Relaxed structures: In2Al3Sb5

In In2Al3Sb5, one Sb atom in 15 (site 2 of 3) was replaced by P, Ge or Te. All runs used one cell of 30 atoms, in which the atoms and the lattice relaxed.

P substituting for Sb (site 2 of 3) in In2Al3Sb5 (I-4m2), 1 in 15, relaxed in r2SCAN:
30
Lattice="4.4396 -4.4311 0 4.4392 8.8619 0 2.2198 -2.2156 15.7164" pbc="T T T"
Al 4.457 -0.013 0.04
Al 4.421 4.444 0.04
Al 4.44 -4.431 0.058
Sb 2.245 0.04 1.534
Sb 6.634 4.39 1.534
Sb 6.659 0 1.58
In 2.22 -2.216 3.176
In 2.358 2.217 3.322
In 6.52 2.214 3.322
Sb 4.459 -2.164 4.882
P 4.439 2.215 4.892
Sb 4.42 6.595 4.882
Al 4.442 0.181 6.23
Al 4.436 4.249 6.23
Al 4.44 -4.431 6.347
Sb 2.249 0.031 7.798
Sb 6.659 0 7.762
Sb 6.629 4.399 7.798
Al 2.22 -2.216 9.29
Al 6.639 -2.197 9.322
Al 6.68 2.196 9.322
Sb 4.424 -2.22 10.815
Sb 4.439 2.215 10.811
Sb 8.895 2.22 10.815
In 4.44 -4.431 12.535
In 4.431 -0.005 12.536
In 8.887 0.004 12.536
Sb 6.652 -4.44 14.256
Sb 6.659 0 14.253
Sb 6.667 4.439 14.256

P substituting for Sb (site 2 of 3) in In2Al3Sb5 (I-4m2), 1 in 15, relaxed in PBEsol:
30
Lattice="4.423 -4.4152 0 4.4221 8.8294 0 2.2115 -2.2076 15.6346" pbc="T T T"
Al 4.443 -0.013 0.04
Al 4.402 4.427 0.04
Al 4.423 -4.415 0.06
Sb 2.237 0.044 1.529
Sb 6.608 4.37 1.529
Sb 6.634 0 1.578
In 2.212 -2.208 3.156
In 2.348 2.208 3.308
In 6.497 2.206 3.308
Sb 4.439 -2.156 4.856
P 4.423 2.207 4.856
Sb 4.406 6.57 4.856
Al 4.426 0.184 6.193
Al 4.42 4.231 6.193
Al 4.423 -4.415 6.315
Sb 6.634 0 7.717
Sb 2.244 0.033 7.756
Sb 6.601 4.381 7.756
Al 2.212 -2.208 9.239
Al 6.613 -2.187 9.274
Al 6.655 2.186 9.274
Sb 4.405 -2.213 10.762
Sb 4.423 2.207 10.758
Sb 8.863 2.212 10.762
In 4.423 -4.415 12.47
In 4.413 -0.005 12.472
In 8.855 0.004 12.472
Sb 6.626 -4.424 14.18
Sb 6.634 0 14.176
Sb 6.642 4.423 14.18

P substituting for Sb (site 2 of 3) in In2Al3Sb5 (I-4m2), 1 in 15, relaxed in HSE06:
30
Lattice="4.4345 -4.4262 0 4.4331 8.851 0 2.2172 -2.2131 15.6926" pbc="T T T"
Al 4.452 -0.013 0.04
Al 4.416 4.438 0.04
Al 4.434 -4.426 0.058
Sb 2.242 0.039 1.533
Sb 6.626 4.385 1.533
Sb 6.651 -0.001 1.578
In 2.217 -2.213 3.172
In 2.354 2.214 3.315
In 6.513 2.211 3.315
Sb 4.454 -2.163 4.873
P 4.434 2.212 4.879
Sb 4.414 6.587 4.873
Al 4.437 0.179 6.221
Al 4.431 4.245 6.221
Al 4.434 -4.426 6.338
Sb 2.247 0.031 7.787
Sb 6.651 -0.001 7.751
Sb 6.621 4.394 7.787
Al 2.217 -2.213 9.276
Al 6.631 -2.195 9.308
Al 6.672 2.193 9.308
Sb 4.419 -2.218 10.8
Sb 4.434 2.212 10.796
Sb 8.884 2.216 10.8
In 4.434 -4.426 12.516
In 4.426 -0.004 12.517
In 8.876 0.003 12.517
Sb 6.644 -4.435 14.233
Sb 6.651 -0.001 14.23
Sb 6.658 4.433 14.233

Ge substituting for Sb (site 2 of 3) in In2Al3Sb5 (I-4m2), 1 in 15, relaxed in r2SCAN:
30
Lattice="4.434 -4.444 0 4.4296 8.8837 0 2.217 -2.222 15.835" pbc="T T T"
Al 4.434 -4.444 0.028
Al 4.442 -0.012 0.03
Al 4.421 4.451 0.03
Sb 2.223 0.041 1.529
Sb 6.641 4.399 1.529
Sb 6.649 -0.002 1.554
In 2.217 -2.222 3.191
In 2.388 2.233 3.324
In 6.476 2.207 3.324
Sb 4.456 -2.2 4.905
Sb 4.407 6.64 4.905
Ge 4.432 2.22 4.98
Al 4.437 0.11 6.304
Al 4.426 4.33 6.304
Al 4.434 -4.444 6.382
Sb 2.234 0.004 7.882
Sb 6.649 -0.002 7.867
Sb 6.63 4.435 7.882
Al 2.217 -2.222 9.391
Al 6.645 -2.216 9.392
Al 6.652 2.211 9.392
Sb 4.431 -2.222 10.905
Sb 4.432 2.22 10.905
Sb 8.866 2.218 10.905
In 4.434 -4.444 12.621
In 4.434 -0.002 12.628
In 8.863 -0.002 12.628
Sb 6.647 -4.448 14.348
Sb 6.651 4.444 14.348
Sb 6.649 -0.002 14.358

Ge substituting for Sb (site 2 of 3) in In2Al3Sb5 (I-4m2), 1 in 15, relaxed in PBEsol:
30
Lattice="4.4173 -4.427 0 4.4122 8.849 0 2.2086 -2.2135 15.7563" pbc="T T T"
Al 4.417 -4.427 0.028
Al 4.426 -0.012 0.032
Al 4.404 4.434 0.032
Sb 2.213 0.044 1.526
Sb 6.616 4.378 1.526
Sb 6.623 -0.003 1.553
In 2.209 -2.214 3.174
In 2.376 2.225 3.309
In 6.453 2.197 3.309
Sb 4.439 -2.193 4.874
Sb 4.39 6.615 4.874
Ge 4.415 2.211 4.95
Al 4.417 -4.427 6.349
Al 4.421 0.105 6.271
Al 4.409 4.317 6.271
Sb 2.227 0.003 7.842
Sb 6.623 -0.003 7.826
Sb 6.602 4.419 7.842
Al 2.209 -2.214 9.346
Al 6.621 -2.208 9.345
Al 6.626 2.203 9.345
Sb 4.415 -2.213 10.854
Sb 4.415 2.211 10.854
Sb 8.832 2.208 10.854
In 4.417 -4.427 12.558
In 4.419 -0.002 12.566
In 8.828 -0.003 12.566
Sb 6.622 -4.431 14.274
Sb 6.623 -0.003 14.287
Sb 6.625 4.426 14.274

Ge substituting for Sb (site 2 of 3) in In2Al3Sb5 (I-4m2), 1 in 15, relaxed in HSE06:
30
Lattice="4.4291 -4.4411 0 4.4252 8.8783 0 2.2145 -2.2206 15.8127" pbc="T T T"
Al 4.429 -4.441 0.025
Al 4.437 -0.011 0.027
Al 4.417 4.448 0.027
Sb 2.22 0.038 1.526
Sb 6.642 -0.002 1.548
Sb 6.634 4.399 1.526
In 2.215 -2.221 3.186
In 2.377 2.231 3.311
In 6.477 2.206 3.311
Sb 4.45 -2.2 4.9
Sb 4.404 6.637 4.9
Ge 4.427 2.219 4.969
Al 4.433 0.106 6.3
Al 4.422 4.332 6.3
Al 4.429 -4.441 6.376
Sb 2.231 0.003 7.875
Sb 6.642 -0.002 7.86
Sb 6.623 4.434 7.875
Al 2.215 -2.221 9.381
Al 6.638 -2.214 9.381
Al 6.645 2.211 9.381
Sb 4.427 -2.221 10.892
Sb 4.427 2.219 10.892
Sb 8.856 2.217 10.892
In 4.429 -4.441 12.604
In 4.43 -0.002 12.61
In 8.854 -0.002 12.61
Sb 6.64 -4.445 14.326
Sb 6.642 -0.002 14.335
Sb 6.643 4.441 14.326

Te substituting for Sb (site 2 of 3) in In2Al3Sb5 (I-4m2), 1 in 15, relaxed in r2SCAN:
30
Lattice="4.4693 -4.4873 0 4.4556 8.961 0 2.2346 -2.2437 15.9372" pbc="T T T"
Sb 2.241 -0.032 1.484
Sb 6.697 -0.007 1.46
Sb 6.684 4.505 1.484
In 2.235 -2.244 3.232
In 2.144 2.232 3.154
In 6.781 2.241 3.154
Sb 4.461 -2.244 4.974
Te 4.462 2.237 4.989
Sb 4.464 6.718 4.974
Al 4.469 -4.487 6.459
Al 4.46 -0.049 6.505
Al 4.465 4.523 6.505
Sb 2.222 0.004 7.986
Sb 6.697 -0.007 7.99
Sb 6.703 4.469 7.986
Al 6.696 -2.25 9.508
Al 2.235 -2.244 9.499
Al 6.698 2.236 9.508
Sb 4.464 -2.247 10.992
Sb 4.462 2.237 10.985
Sb 8.93 2.234 10.992
In 4.469 -4.487 12.709
In 4.464 -0.002 12.702
In 8.931 -0.012 12.702
Sb 6.704 -4.494 14.434
Sb 6.697 -0.007 14.431
Sb 6.69 4.48 14.434
Al 2.235 -2.244 15.924
Al 6.694 -2.249 15.904
Al 6.7 2.235 15.904

Te substituting for Sb (site 2 of 3) in In2Al3Sb5 (I-4m2), 1 in 15, relaxed in PBEsol:
30
Lattice="4.4533 -4.4777 0 4.4414 8.9435 0 2.2267 -2.2389 15.8179" pbc="T T T"
Sb 2.234 -0.031 1.479
Sb 6.674 -0.006 1.46
Sb 6.661 4.497 1.479
In 2.138 2.226 3.132
In 6.757 2.24 3.132
In 2.227 -2.239 3.209
Sb 4.447 -2.241 4.934
Te 4.447 2.233 4.934
Sb 4.448 6.707 4.934
Al 4.453 -4.478 6.412
Al 4.445 -0.045 6.45
Al 4.45 4.511 6.45
Sb 2.215 0.006 7.927
Sb 6.674 -0.006 7.93
Sb 6.68 4.46 7.927
Al 2.227 -2.239 9.423
Al 6.672 -2.243 9.436
Al 6.676 2.231 9.436
Sb 4.447 -2.243 10.915
Sb 4.447 2.233 10.91
Sb 8.901 2.231 10.915
In 4.453 -4.478 12.615
In 4.447 -0.003 12.606
In 8.901 -0.009 12.606
Sb 6.68 -4.484 14.324
Sb 6.674 -0.006 14.317
Sb 6.668 4.472 14.324
Al 2.227 -2.239 15.806
Al 6.672 -2.243 15.785
Al 6.676 2.231 15.785

Te substituting for Sb (site 2 of 3) in In2Al3Sb5 (I-4m2), 1 in 15, relaxed in HSE06:
30
Lattice="4.4638 -4.486 0 4.4499 8.958 0 2.2319 -2.243 15.9005" pbc="T T T"
Sb 2.239 -0.031 1.484
Sb 6.689 -0.007 1.462
Sb 6.675 4.503 1.484
In 2.143 2.231 3.146
In 6.771 2.241 3.146
In 2.232 -2.243 3.225
Sb 4.457 -2.245 4.96
Te 4.457 2.236 4.973
Sb 4.457 6.717 4.96
Al 4.464 -4.486 6.444
Al 4.455 -0.05 6.487
Al 4.459 4.522 6.487
Sb 2.22 0.005 7.967
Sb 6.689 -0.007 7.971
Sb 6.694 4.467 7.967
Al 2.232 -2.243 9.475
Al 6.688 -2.249 9.485
Al 6.69 2.235 9.485
Sb 4.459 -2.247 10.969
Sb 4.457 2.236 10.963
Sb 8.919 2.233 10.969
In 4.464 -4.486 12.68
In 4.458 -0.003 12.673
In 8.919 -0.011 12.673
Sb 6.696 -4.492 14.401
Sb 6.689 -0.007 14.397
Sb 6.682 4.478 14.401
Al 2.232 -2.243 15.888
Al 6.687 -2.248 15.868
Al 6.691 2.234 15.868
